Crystal record: YAu2O4 (I41/a)

YAu2O4 was derived from LaCu2O4 (I41/a) by replacing La by Y, then replacing Cu by Au.

VASP relaxed the cell in r2SCAN, with PBE PAW potentials (O, Y_sv, Au), a 520 eV cutoff, Gaussian smearing of 0.1 eV. A copy was also relaxed with the machine-learned potential MACE-MPA-0.

Computing times, on virtual CPUs of a shared Intel Xeon server
Method | k-points | One run
r2SCAN (VASP) | 8×8×8 | not given
r2SCAN (GPAW) | 8×8×8 | 14 min on 8 CPUs
r2SCAN-L (VASP) | 8×8×8 | not given
HSE06 (VASP) | 4×4×4 | not given
MACE-MPA-0 | n/a | under 1 s on 1 CPU
One run is the wall time to compute the 14-atom cell from scratch, at fixed geometry with those k-points, plus any analysis of its bands, orbitals and charges, which differs between methods.

A machine-learned potential finds that this structure, once disturbed, distorts and gains at least 18 meV per atom. The density of states is a broadened average over interpolated bands, and can be 20% or more from the value at the Fermi level itself. A review of the runs doubts the density of states, as a missing or small moment may come from starting with too little spin, or none.

The crystal is tetragonal (I41/a). Its primitive cell in extended XYZ format, in Å:
14
Lattice="-2.992 2.992 5.0354 2.992 -2.992 5.0354 2.992 2.992 -5.0354" pbc="T T T"
O 0.964 1.894 4.478
O -0.964 1.098 8.11
O 1.098 0.964 1.96
O 1.894 -0.964 5.593
O 2.028 1.098 -0.557
O 3.956 1.894 3.075
O 1.894 2.028 -3.075
O 1.098 3.956 0.557
Au 0 1.496 6.294
Au 1.496 0 3.777
Au 2.992 1.496 1.259
Au 1.496 2.992 -1.259
Y 0 2.992 2.518
Y 0 0 0

At 0 K, MACE-MPA-0 finds no imaginary vibration at the zone centre.

Property | Method and value
Formation energy (eV/atom) | r2SCAN gives −1.505, MACE-MPA-0 gives −1.478
Volume per atom (Å³) | r2SCAN gives 12.88, MACE-MPA-0 gives 13.11
Bulk modulus (GPa) | MACE-MPA-0 gives 138
Density of states within 0.4 eV of E_F (states/eV per atom) | r2SCAN gives 0.53

It has no band gap in r2SCAN, and the states at the Fermi level are mainly Au d and O p.